Relaxed structures: Yb2ScInO

In Yb2ScInO, every Yb atom was replaced by Gd, Dy or Er. Each began in the structure of Yb2ScInO, and the atoms and the lattice relaxed within its symmetry.

Yb2ScInO (P4/mmm), relaxed in PBEsol+U (VASP):
{"group": "P4/mmm", "cell": {"a": 4.614, "c": 4.53}, "sites": [["In", "1c", 0.5, 0.5, 0], ["O", "1b", 0, 0, 0.5], ["Sc", "1a", 0, 0, 0], ["Yb", "2e", 0, 0.5, 0.5]]}

Yb2ScInO (P4/mmm), relaxed in BEEF-vdW (VASP):
{"group": "P4/mmm", "cell": {"a": 4.727, "c": 4.611}, "sites": [["In", "1c", 0.5, 0.5, 0], ["O", "1b", 0, 0, 0.5], ["Sc", "1a", 0, 0, 0], ["Yb", "2e", 0, 0.5, 0.5]]}

Yb2ScInO (P4/mmm), relaxed in r2SCAN (VASP):
{"group": "P4/mmm", "cell": {"a": 4.636, "c": 4.607}, "sites": [["In", "1c", 0.5, 0.5, 0], ["O", "1b", 0, 0, 0.5], ["Sc", "1a", 0, 0, 0], ["Yb", "2e", 0, 0.5, 0.5]]}

Yb2ScInO (P4/mmm), relaxed in HSEsol (our DFT code):
{"group": "P4/mmm", "cell": {"a": 4.752, "c": 4.494}, "sites": [["In", "1c", 0.5, 0.5, 0], ["O", "1b", 0, 0, 0.5], ["Sc", "1a", 0, 0, 0], ["Yb", "2e", 0, 0.5, 0.5]]}

Gd2ScInO (P4/mmm), spin-polarized, not the ground state, relaxed in PBEsol+U (VASP):
{"group": "P4/mmm", "cell": {"a": 4.83, "c": 4.388}, "sites": [["Gd", "2e", 0, 0.5, 0.5], ["In", "1c", 0.5, 0.5, 0], ["O", "1b", 0, 0, 0.5], ["Sc", "1a", 0, 0, 0]]}

Gd2ScInO (P4/mmm), spin-polarized, not the ground state, relaxed in BEEF-vdW (VASP):
{"group": "P4/mmm", "cell": {"a": 4.934, "c": 4.446}, "sites": [["Gd", "2e", 0, 0.5, 0.5], ["In", "1c", 0.5, 0.5, 0], ["O", "1b", 0, 0, 0.5], ["Sc", "1a", 0, 0, 0]]}

Gd2ScInO (P4/mmm), spin-polarized, not the ground state, relaxed in r2SCAN (VASP):
{"group": "P4/mmm", "cell": {"a": 4.934, "c": 4.365}, "sites": [["Gd", "2e", 0, 0.5, 0.5], ["In", "1c", 0.5, 0.5, 0], ["O", "1b", 0, 0, 0.5], ["Sc", "1a", 0, 0, 0]]}

Gd2ScInO (P4/mmm), spin-polarized, not the ground state, relaxed in HSEsol (our DFT code):
{"group": "P4/mmm", "cell": {"a": 4.854, "c": 4.342}, "sites": [["Gd", "2e", 0, 0.5, 0.5], ["In", "1c", 0.5, 0.5, 0], ["O", "1b", 0, 0, 0.5], ["Sc", "1a", 0, 0, 0]]}

Gd2ScInO (P4/mmm), spin-polarized, not the ground state, relaxed in HSE06 (our DFT code):
{"group": "P4/mmm", "cell": {"a": 4.973, "c": 4.314}, "sites": [["Gd", "2e", 0, 0.5, 0.5], ["In", "1c", 0.5, 0.5, 0], ["O", "1b", 0, 0, 0.5], ["Sc", "1a", 0, 0, 0]]}

Dy2ScInO (P4/mmm), spin-polarized, relaxed in r2SCAN (VASP):
{"group": "P4/mmm", "cell": {"a": 4.828, "c": 4.478}, "sites": [["Dy", "2e", 0, 0.5, 0.5], ["In", "1c", 0.5, 0.5, 0], ["O", "1b", 0, 0, 0.5], ["Sc", "1a", 0, 0, 0]]}

Dy2ScInO (P4/mmm), spin-polarized, relaxed in HSEsol (our DFT code):
{"group": "P4/mmm", "cell": {"a": 4.78, "c": 4.347}, "sites": [["Dy", "2e", 0, 0.5, 0.5], ["In", "1c", 0.5, 0.5, 0], ["O", "1b", 0, 0, 0.5], ["Sc", "1a", 0, 0, 0]]}

Dy2ScInO (P4/mmm), spin-polarized, relaxed in HSE06 (our DFT code):
{"group": "P4/mmm", "cell": {"a": 4.856, "c": 4.353}, "sites": [["Dy", "2e", 0, 0.5, 0.5], ["In", "1c", 0.5, 0.5, 0], ["O", "1b", 0, 0, 0.5], ["Sc", "1a", 0, 0, 0]]}

Er2ScInO (P4/mmm), spin-polarized, relaxed in r2SCAN (VASP):
{"group": "P4/mmm", "cell": {"a": 4.749, "c": 4.474}, "sites": [["Er", "2e", 0, 0.5, 0.5], ["In", "1c", 0.5, 0.5, 0], ["O", "1b", 0, 0, 0.5], ["Sc", "1a", 0, 0, 0]]}

Er2ScInO (P4/mmm), spin-polarized, relaxed in HSEsol (our DFT code) (doubtful):
{"group": "P4/mmm", "cell": {"a": 4.711, "c": 4.348}, "sites": [["Er", "2e", 0, 0.5, 0.5], ["In", "1c", 0.5, 0.5, 0], ["O", "1b", 0, 0, 0.5], ["Sc", "1a", 0, 0, 0]]}

Er2ScInO (P4/mmm), spin-polarized, relaxed in HSE06 (our DFT code) (doubtful):
{"group": "P4/mmm", "cell": {"a": 4.773, "c": 4.382}, "sites": [["Er", "2e", 0, 0.5, 0.5], ["In", "1c", 0.5, 0.5, 0], ["O", "1b", 0, 0, 0.5], ["Sc", "1a", 0, 0, 0]]}
